Computed properties of Hf3GeSi2N8 (Pm)

This crystal was built from Sn3GeSi2N8 (Pm; itself made from Si3N4 by substitution) by replacing Sn by Hf.

How was it computed?
Structure relaxed by PBEsol in the program VASP. Also run on that structure: the hybrid PBE0@PBE (GPAW). Relaxed separately: the machine-learned potential MACE-MPA-0.

Computing times, on virtual CPUs of a shared server
Method | k-points | One run
PBEsol (VASP) | 4×8×4 | not given
GLLB-SC (GPAW) | 4×8×4 | 9.4 min on 2 CPUs
PBE0@PBE (GPAW) | 2×5×2 | 4.3 min on 4 CPUs
MACE-MPA-0 | n/a | under 1 s on 1 CPU
One run is the wall time to compute the 14-atom cell from scratch, at fixed geometry with those k-points, plus any analysis of its bands, orbitals and charges, which differs between methods.

A machine-learned potential finds that this structure, once disturbed, distorts and gains at least 125 meV per atom.

What does the calculation predict?
Property | PBEsol | PBE0@PBE | MACE-MPA-0
Band gap (eV) | 2.03 | 4.00 | n/a
Formation energy (eV/atom) | −1.124 | n/a | −1.075
Volume per atom (Å³) | 13.69 | n/a | 13.70
Harmonic-mean electron mass (m_e) | 0.396 | n/a | n/a

In PBEsol the gap is direct; the valence edge is mainly N p. In GPAW, PBEsol gives a formation energy of −1.025 eV/atom.

What is known of its stability?
At 0 K, MACE-MPA-0 finds it unstable, with imaginary vibration at the zone centre (down to 156i cm⁻¹).

Where are the atoms?
data_Hf3GeSi2N8
_symmetry_space_group_name_H-M 'Pm'
_symmetry_Int_Tables_number 6
_cell_length_a 8.253
_cell_length_b 3.174
_cell_length_c 8.349
_cell_angle_alpha 90
_cell_angle_beta 118.79
_cell_angle_gamma 90
loop_
_atom_site_label
_atom_site_fract_x
_atom_site_fract_y
_atom_site_fract_z
N1 0.3249 0 0.6667
N2 0.67 0.5 0.3235
N3 0.6663 0 0.6351
N4 0.6965 0.5 0.0052
N5 0.9965 0.5 0.7009
N6 0.9546 0 0.3012
N7 0.3199 0.5 0.3073
N8 0.3691 0 0.0522
Si1 0.8292 0.5 0.2416
Si2 0.432 0.5 0.1765
Ge1 0.7425 0.5 0.5697
Hf1 0.5975 0 0.8423
Hf2 0.2397 0 0.3971
Hf3 0.1615 0 0.7806